Hexagonal Nb7Ni6B8 from first principles

The starting structure is that of Nb7Ru6B8 (P6/m), with Ru replaced by Ni.

Method
VASP relaxed the atoms and the lattice in PBE, with PBE PAW potentials (B, Ni_pv, Nb_pv), a 520 eV cutoff, Gaussian smearing of 0.1 eV and 4×4×8 k-points along the computed cell's own vectors. The spins are collinear and spin–orbit coupling is left out, so no moment has an orbital part. An atom's moment is the part within a sphere round it, so the atoms' moments needn't add up to the cell's.

Computing times, on virtual CPUs of a shared Intel Xeon server
Method | k-points | Work | Runs | Total CPU time
PBE (VASP) | 4×4×8 | 1 cell of 21 atoms, relaxed | 5 | 2.7 h
A total includes any relaxation, mostly from another method's geometry, and further runs for band edges, spin states, other properties or references, whose cells and meshes can differ.

The PBE formation energy is against the pure elements, each relaxed by the same method, and has no fitted corrections. In a test on known compounds, such values lay typically 0.05 eV per atom from measured enthalpies, and over 0.18 in one case of ten. It doesn't show whether the crystal is stable against other compounds.

Results
Net spin moment of the 21-atom cell: PBE gives 0.00 μB
Formation energy: PBE gives −0.549 eV/atom
Volume: PBE gives 10.97 Å³ per atom

In PBE the state given has no atom with a moment of 0.1 μB or more, and no gap or one of under 0.1 eV. Its spins started with sizes of 1.5 μB on Ni. The crystal was first relaxed from a start with parallel spins, and two other patterns of signs were then tried at that geometry. Both ended with much the same moments as the first. An order that wasn't tried may lie lower. The relaxation kept the symmetry of the atoms and their starting spins. Any distortions of under 0.02 Å were then averaged out.

Structure
The crystal is hexagonal (P6/m). Its 21-atom cell in extended XYZ format, in Å:
21
Lattice="8.9433 0 0 -4.4716 7.7451 0 0 0 3.3273" pbc="T T T"
B 4.472 2.582 0
B 0 5.163 0
B 2.723 7.174 1.664
B 0.379 1.8 1.664
B -3.102 6.516 1.664
B 1.749 0.572 1.664
B 4.092 5.945 1.664
B 7.574 1.229 1.664
Ni 0.549 6.525 1.664
Ni 0.905 4.007 1.664
Ni -1.454 4.958 1.664
Ni 3.923 1.22 1.664
Ni 3.567 3.738 1.664
Ni 5.925 2.787 1.664
Nb 0 0 0
Nb 5.413 4.851 0
Nb 5.966 0.632 0
Nb 2.036 2.262 0
Nb -0.941 2.895 0
Nb -1.494 7.113 0
Nb 2.436 5.483 0

Spin moments in μB, in the same order of atoms:
PBE: 0.00 0.00 0.00 0.00 0.00 0.00 0.00 0.00 0.00 0.00 0.00 0.00 0.00 0.00 0.00 0.00 0.00 0.00 0.00 0.00 0.00